Trigonal Au6Cu from first principles

The starting structure is that of Au (Fm-3m), with 1/7 of the Au replaced by Cu in one ordered arrangement.

Method
Structure relaxed by PBE in a DFT program. Relaxed separately: the machine-learned potential PET-MAD-S 1.6.

Computing times, on virtual CPUs of a shared Intel Xeon (Granite Rapids) server
Method | k-points | One run
PBE | 15×15×15 | 73 s on 6 CPUs
r2SCAN | 15×15×15 | 91 s on 4 CPUs
PET-MAD-S 1.6 | n/a | under 1 s on 1 CPU
One run is the wall time to compute the 7-atom cell from scratch, at fixed geometry with those k-points, plus any analysis of its bands, orbitals and charges, which differs between methods.

The density of states is a broadened average over interpolated bands, and can be 20% or more from the value at the Fermi level itself.

Structure
The crystal is trigonal (R-3m). Its primitive cell in POSCAR format:
Au6Cu
1.0
-2.905 0 0
1.4525 -2.5158 0
1.4525 0.8386 16.503
Cu Au
1 6
Direct
0 0 0
0.5816 0.2908 0.8723
0.1483 0.5742 0.7225
0.716 0.858 0.574
0.284 0.142 0.426
0.8517 0.4258 0.2775
0.4184 0.7092 0.1277

Properties
Formation energy (eV/atom): PBE gives −0.002, PET-MAD-S 1.6 gives 0.002
Volume per atom (Å³): PBE gives 17.23, PET-MAD-S 1.6 gives 17.02
Bulk modulus (GPa): PET-MAD-S 1.6 gives 123
Density of states at E_F (states/eV per atom): PBE gives 0.30

It has no band gap in PBE. The force field EAM disagrees on the bulk modulus, giving 178 GPa.

Stability
At 0 K, PET-MAD-S 1.6 finds no imaginary vibration in a supercell of 28 atoms.